Crystal record: Cu3TeO3F3 (R3)

Cu3TeO3F3 was modelled from Ag3SeO3F3 (R3) by replacing Se by Te, then replacing Ag by Cu.

Method
We optimised the atoms and lattice with plane-wave r2SCAN in our DFT code, keeping the symmetry. For comparison we relaxed it with PBEsol (our DFT code) and the machine-learned potential SevenNet-0.

Computing times, on virtual CPUs of a shared AMD EPYC server
Method | k-points | One run
r2SCAN (our DFT code) | 7×7×7 | 2.7 min on 1 CPU
r2SCAN (VASP) | 7×7×7 | not given
PBEsol (our DFT code) | 7×7×7 | 92 s on 1 CPU
r2SCAN+rVV10 (our DFT code) | 7×7×7 | 97 s on 1 CPU
SevenNet-0 | n/a | under 1 s on 1 CPU
One run is the wall time to compute the 10-atom cell from scratch, at fixed geometry with those k-points, plus any analysis of its bands, orbitals and charges, which differs between methods.

A machine-learned potential finds that this structure, once disturbed, distorts and gains at least 32 meV per atom. r2SCAN tends to overstate a metal's moments. r2SCAN often misses the gap of magnetic compounds like this one. The density of states is a broadened average over interpolated bands, and can be 20% or more from the value at the Fermi level itself. Bulk Cu3TeO3F3 was computed with parallel spins. At its relaxed geometry under PBEsol, one antiparallel start ends about 25 meV per magnetic atom higher, and no other order was tried.

Structure
The crystal is trigonal (R3). Its primitive cell in extended XYZ format, in Å:
10
Lattice="2.6781 1.5462 4.9478 -2.6781 1.5462 4.9478 0 -3.0924 4.9478" pbc="T T T"
O 1.979 0.019 6.924
O -1.006 1.704 6.924
O -0.973 -1.724 6.924
F 0.584 -1.507 4.52
F 1.013 1.259 4.52
F -1.597 0.248 4.52
Te 0 0 10.955
Cu 0 0 0.63
Cu 0 0 3.344
Cu 0 0 7.009

Stability
At 0 K, PBEsol finds it unstable against strain.

Properties
Method | Formation energy (eV/atom) | Spin moment per atom (μB) | Volume per atom (Å³) | Density of states at E_F (states/eV per atom)
r2SCAN | −1.178 | 0.20 | 12.29 | 0.47
PBEsol | −1.033 | 0.20 | 12.14 | 0.54
SevenNet-0 | −1.070 | n/a | 12.60 | n/a

It has no band gap in r2SCAN, and the states at the Fermi level are mainly Cu d. The hybrid HSE06 in our DFT code has no result, as its electronic state failed the program's own checks. The hybrid HSE06 in the program VASP has no result, as it failed a test of convergence.